Magnetic moments of TmNiAl4 (Cmcm)

The starting structure is Materials Project mp-16518.

VASP relaxed the atoms and the lattice in PBE, with PBE PAW potentials (Al, Ni_pv, Tm_3), a 520 eV cutoff, Gaussian smearing of 0.1 eV and 7×4×7 k-points along the computed cell's own vectors. The spins are collinear and spin–orbit coupling is left out, so no moment has an orbital part. An atom's moment is the part within a sphere round it, so the atoms' moments needn't add up to the cell's.

Computing times, on virtual CPUs of a shared server
Method | k-points | Work | Runs | Total CPU time
PBE (VASP) | 7×4×7 | 1 cell of 12 atoms, relaxed | 7 | 4.1 h
A total includes any relaxation, mostly from another method's geometry, and further runs for band edges, spin states, other properties or references, whose cells and meshes can differ.

The 4f electrons of Tm are frozen in the core, as in Tm³⁺, so no computed moment includes theirs. By Hund's rules the free ion has 7 μB, from spin and orbit together, and a crystal's field can lower that. The PBE formation energy is against the pure elements, each relaxed by the same method, and has no fitted corrections. In a test on known compounds, such values lay typically 0.05 eV per atom from measured enthalpies, and over 0.18 in one case of ten. It doesn't show whether the crystal is stable against other compounds.

The crystal is orthorhombic (Cmcm). Its 12-atom cell in JSON:
{"lattice_angstrom": [[4.0396, 0.0, 0.0], [0.0, 0.0, 6.6272], [2.0198, -7.6198, 0.0]], "species": ["Al", "Al", "Al", "Al", "Al", "Al", "Al", "Al", "Ni", "Ni", "Tm", "Tm"], "fractional": [[0.5, 0.0, 0.0], [0.5, 0.5, 0.0], [0.9254, 0.25, 0.1492], [0.0746, 0.75, 0.8508], [0.3123, 0.0531, 0.3754], [0.6877, 0.9469, 0.6246], [0.6877, 0.5531, 0.6246], [0.3123, 0.4469, 0.3754], [0.7729, 0.25, 0.4543], [0.2271, 0.75, 0.5457], [0.1198, 0.25, 0.7605], [0.8802, 0.75, 0.2395]]}

Spin moments in μB, without the 4f electrons of Tm, in the same order of atoms:
PBE: 0.00 0.00 0.00 0.00 0.00 0.00 0.00 0.00 0.00 0.00 0.00 0.00

Property | Method and value
Net spin moment of the 12-atom cell, without the 4f electrons of Tm | PBE gives 0.00 μB
Formation energy | PBE gives −0.535 eV/atom
Volume | PBE gives 17.00 Å³ per atom

In PBE the state given has no atom with a moment of 0.1 μB or more, and no gap or one of under 0.1 eV. Its spins started with sizes of 1.5 μB on Ni. The crystal was first relaxed from a start with parallel spins, and two other patterns of signs were then tried at that geometry. Both ended with much the same moments as the first. An order that wasn't tried may lie lower. The relaxation kept the symmetry of the atoms and their starting spins. Any distortions of under 0.02 Å were then averaged out.